Relaxed structures: RhCo2

Films of RhCo2 with (10-10) faces were cut to different thicknesses. Each has the bulk's composition, and bare surfaces. The in-plane lattice was held at the bulk's, and all atoms relaxed.

The (10-10) surface of RhCo2 (P-3m1), 4.5 Å film, spin-polarized, relaxed in PBEsol:
12
Lattice="2.5693 0 0 0 12.2193 0 0 0 15.9668" pbc="T T F"
Rh 1.285 11.094 6.548
Co 1.285 3.189 6.716
Co 1.285 7.102 6.753
Rh 0 1.095 7.128
Co 0 5.135 7.219
Co 0 9.064 7.24
Co 0 3.155 8.727
Co 0 7.084 8.747
Rh 0 11.125 8.839
Co 1.285 5.117 9.214
Co 1.285 9.03 9.251
Rh 1.285 1.126 9.419

The (10-10) surface of RhCo2 (P-3m1), 6.7 Å film, spin-polarized, relaxed in PBEsol:
18
Lattice="2.5693 0 0 0 12.2193 0 0 0 18.1919" pbc="T T F"
Rh 1.285 11.081 6.528
Co 1.285 3.23 6.692
Co 1.285 7.105 6.752
Rh 0 1.115 7.118
Co 0 5.155 7.302
Co 0 9.03 7.304
Co 0 3.185 8.728
Co 0 7.106 8.788
Rh 0 11.093 8.778
Rh 1.285 1.126 9.414
Co 1.285 5.113 9.404
Co 1.285 9.034 9.464
Co 1.285 3.19 10.888
Co 1.285 7.064 10.89
Rh 1.285 11.105 11.074
Co 0 5.115 11.44
Co 0 8.989 11.5
Rh 0 1.139 11.664

The (10-10) surface of RhCo2 (P-3m1), 8.9 Å film, spin-polarized, relaxed in PBEsol:
24
Lattice="2.5693 0 0 0 12.2193 0 0 0 20.417" pbc="T T F"
Rh 1.285 11.067 6.448
Co 1.285 3.227 6.723
Co 1.285 7.095 6.797
Rh 0 1.105 7.092
Co 0 9.029 7.325
Co 0 5.15 7.37
Rh 0 11.099 8.717
Co 0 3.181 8.758
Co 0 7.106 8.829
Rh 1.285 1.117 9.423
Co 1.285 5.114 9.462
Co 1.285 9.038 9.473
Co 1.285 3.181 10.944
Co 1.285 7.105 10.955
Rh 1.285 11.102 10.994
Co 0 5.113 11.588
Rh 0 1.12 11.7
Co 0 9.039 11.659
Co 0 7.069 13.047
Co 0 3.19 13.092
Rh 0 11.114 13.325
Co 1.285 5.124 13.62
Co 1.285 8.992 13.694
Rh 1.285 1.152 13.969
